Computed properties of Cs4BeP2 (R-3m)

The starting structure is a calculated one, made by putting other elements into a structure from the Materials Project or the Crystallography Open Database and relaxing it with the learned potential PET-OMat.

We optimised the atoms and lattice with plane-wave r2SCAN, keeping the symmetry. We then ran the hybrid DD-RSH-CAM+SOC on the result. For comparison we relaxed it with the hybrid HSE06 and PBEsol.

Computing times, on virtual CPUs of a shared AMD EPYC server
Method | k-points | One run
r2SCAN | 6×6×6 | 50 s on 1 CPU
PBEsol | 6×6×6 | 26 s on 1 CPU
r2SCAN+D3(BJ)-ATM | 6×6×6 | 34 s on 1 CPU
DD-RSH-CAM+SOC | 3×3×3 | 3.7 min on 2 CPUs
HSE06 | 3×3×3 | 46 s on 1 CPU
One run is the wall time to compute the 7-atom cell from scratch, at fixed geometry with those k-points, plus any analysis of its bands, orbitals and charges, which differs between methods. One run of DD-RSH-CAM+SOC leaves out the run for its permittivity. Semilocal runs correct the energies, forces and stresses of HSE06 for a coarse k-mesh, and a single run's time leaves them out.

The formation energy's elemental references include orthorhombic P. DD-RSH-CAM is a range-separated dielectric-dependent hybrid on PBE, with full exact exchange at short range and a share 1/ε∞ at long range. Its range is here the published mean, and isn't fitted. By the cell's electronic permittivity in r2SCAN, 1/ε∞ is 22.3%. The HSE06 k-mesh is coarse, which can put its gap about 0.05 eV off.

{"space_group": "R-3m (No. 166, hexagonal axes)", "abc_angstrom": [6.108, 6.108, 26.555], "angles": [90, 90, 120], "sites": [["Be", "3a", 0, 0, 0], ["P", "6c", 0, 0, 0.0749], ["Cs", "6c", 0, 0, 0.209], ["Cs", "6c", 0, 0, 0.3698]]}

At 0 K, r2SCAN finds no imaginary vibration at the zone centre.

Property | r2SCAN | HSE06 | PBEsol | DD-RSH-CAM+SOC
Band gap (eV) | 1.38 | 1.67 | 1.14 | 2.27
Formation energy (eV/atom) | −0.512 | −0.400 | −0.376 | n/a
Volume per atom (Å³) | 40.86 | 40.90 | 38.58 | n/a
Mean static permittivity | 9.0 | n/a | 9.6 | n/a
Bulk modulus (GPa) | n/a | 15 | 16 | n/a
Harmonic-mean electron mass (m_e) | 0.381 | 0.340 | 0.328 | n/a
Harmonic-mean hole mass (m_e) | 1.30 | 1.25 | 1.07 | n/a
Long-wavelength refractive index | 2.12 | n/a | 2.27 | n/a
Shear modulus (GPa) | n/a | 7 | 7 | n/a

In r2SCAN the gap is indirect; the valence edge is mainly P p; the conduction edge is mainly Cs s and P s.